MnVAlO4 (Imma)

The starting structure is that of FeCrAlO4 (Imma), with Fe replaced by Mn, and Cr replaced by V.

VASP relaxed the atoms and the lattice in PBE+U, with PBE PAW potentials (O, Al, V_pv, Mn_pv), a 520 eV cutoff, Gaussian smearing of 0.05 eV, U = 3.25 eV on V d, U = 3.9 eV on Mn d and 5×5×5 k-points along the computed cell's own vectors. r2SCAN was run once at that geometry, with no U, from the same starting spins. The spins are collinear and spin–orbit coupling is left out, so no moment has an orbital part. An atom's moment is the part within a sphere round it, so the atoms' moments needn't add up to the cell's. In a test, such moments on V to Ni lay typically 0.2 to 0.4 μB from measured ordered moments. In a test, a search of spin orders like the one below ended with antiparallel spins for three in four known antiferromagnets, and with parallel ones for seven in eight ferromagnets.

Computing times, on virtual CPUs of a shared Intel Xeon server
Method | k-points | Work | Runs | Total CPU time
PBE+U (VASP) | 5×5×5 | 1 cell of 14 atoms, relaxed | 7 | 1.9 h
r2SCAN (VASP) | 5×5×5 | 1 cell of 14 atoms, fixed geometry | 1 | 41 min
A total includes any relaxation, mostly from another method's geometry, and further runs for band edges, spin states, other properties or references, whose cells and meshes can differ.

The PBE+U formation energy is against the pure elements, each relaxed by the same method but with no U on V or Mn. It includes the fitted corrections of Wang et al. (2021) that the Materials Project uses: −0.687 eV for each O, −1.700 eV for each V and −1.668 eV for each Mn. In a test on known compounds, such values lay typically 0.05 eV per atom from measured enthalpies, and over 0.18 in one case of ten. It doesn't show whether the crystal is stable against other compounds.

The crystal is orthorhombic (Imma). Its 14-atom cell in JSON:
{"lattice_angstrom": [[-2.9237, 3.0144, 4.3396], [2.9237, -3.0144, 4.3396], [2.9237, 3.0144, -4.3396]], "species": ["O", "O", "O", "O", "O", "O", "O", "O", "Al", "Al", "V", "V", "Mn", "Mn"], "fractional": [[0.7752, 0.7951, 0.52], [0.7752, 0.2552, 0.98], [0.2248, 0.2049, 0.48], [0.2248, 0.7448, 0.02], [0.7793, 0.2417, 0.5376], [0.2041, 0.2417, 0.9624], [0.2207, 0.7583, 0.4624], [0.7959, 0.7583, 0.0376], [0.0, 0.5, 0.0], [0.0, 0.0, 0.5], [0.0, 0.0, 0.0], [0.5, 0.0, 0.5], [0.3795, 0.6295, 0.75], [0.6205, 0.3705, 0.25]]}

Spin moments in μB, in the same order of atoms:
PBE+U: −0.01 −0.01 0.01 0.01 −0.02 −0.02 0.02 0.02 0.00 0.00 1.90 −1.90 4.57 −4.57
r2SCAN: −0.02 −0.02 0.02 0.02 −0.04 −0.02 0.02 0.04 0.00 0.00 1.84 −1.84 4.46 −4.46

Property | Method and value
Net spin moment of the 14-atom cell | PBE+U gives 0.00 μB, r2SCAN gives 0.00 μB
Formation energy | PBE+U gives −2.734 eV/atom
Volume | PBE+U gives 10.93 Å³ per atom

In PBE+U the state given has antiparallel spins that cancel, and a gap at the computed k-points. Its spins started with sizes of 3 μB on V and 5 μB on Mn. The crystal was first relaxed from a start with parallel spins, and two other patterns of signs were then tried at that geometry. The lower lay 17 meV per atom of Mn or V below the first state, so it was relaxed in its turn and is the one given. The first had parallel spins, with a net moment of 14.00 μB for this cell. An order that wasn't tried may lie lower. The relaxation kept the symmetry of the atoms and their starting spins. Any distortions of under 0.02 Å were then averaged out.